Relaxed structures: Ca2CdZnS4

In Ca2CdZnS4, every Zn atom was replaced by Cu or Sn. Each began in the structure of Ca2CdZnS4, and the atoms and the lattice relaxed within its symmetry.

Ca2CdZnS4 (P4/mmm), unstable to distortion according to a learned potential, relaxed in LDA (CP2K):
{"group": "P4/mmm", "cell": {"a": 5.416, "c": 5.427}, "sites": [["Ca", "2e", 0, 0.5, 0.5], ["Cd", "1c", 0.5, 0.5, 0], ["S", "1b", 0, 0, 0.5], ["S", "1d", 0.5, 0.5, 0.5], ["S", "2f", 0, 0.5, 0], ["Zn", "1a", 0, 0, 0]]}

Ca2CdCuS4 (P4/mmm), unstable to distortion according to a learned potential, relaxed in LDA (CP2K):
{"group": "P4/mmm", "cell": {"a": 5.388, "c": 5.386}, "sites": [["Ca", "2e", 0, 0.5, 0.5], ["Cd", "1c", 0.5, 0.5, 0], ["Cu", "1a", 0, 0, 0], ["S", "1b", 0, 0, 0.5], ["S", "1d", 0.5, 0.5, 0.5], ["S", "2f", 0, 0.5, 0]]}

Ca2CdSnS4 (P4/mmm), relaxed in LDA (CP2K):
{"group": "P4/mmm", "cell": {"a": 5.56, "c": 5.596}, "sites": [["Ca", "2e", 0, 0.5, 0.5], ["Cd", "1c", 0.5, 0.5, 0], ["S", "1b", 0, 0, 0.5], ["S", "1d", 0.5, 0.5, 0.5], ["S", "2f", 0, 0.5, 0], ["Sn", "1a", 0, 0, 0]]}

Ca2CdSnS4 (P4/mmm), held on the lattice of Ca2CdZnS4, relaxed in PBE (VASP):
{"group": "P4/mmm", "cell": {"a": 5.544, "c": 5.55}, "sites": [["Ca", "2e", 0, 0.5, 0.5], ["Cd", "1c", 0.5, 0.5, 0], ["S", "1b", 0, 0, 0.5], ["S", "1d", 0.5, 0.5, 0.5], ["S", "2f", 0, 0.5, 0], ["Sn", "1a", 0, 0, 0]]}

Ca2CdSnS4 (P4/mmm), held on the lattice of Ca2CdZnS4, relaxed in LDA (CP2K):
{"group": "P4/mmm", "cell": {"a": 5.416, "c": 5.427}, "sites": [["Ca", "2e", 0, 0.5, 0.5], ["Cd", "1c", 0.5, 0.5, 0], ["S", "1b", 0, 0, 0.5], ["S", "1d", 0.5, 0.5, 0.5], ["S", "2f", 0, 0.5, 0], ["Sn", "1a", 0, 0, 0]]}
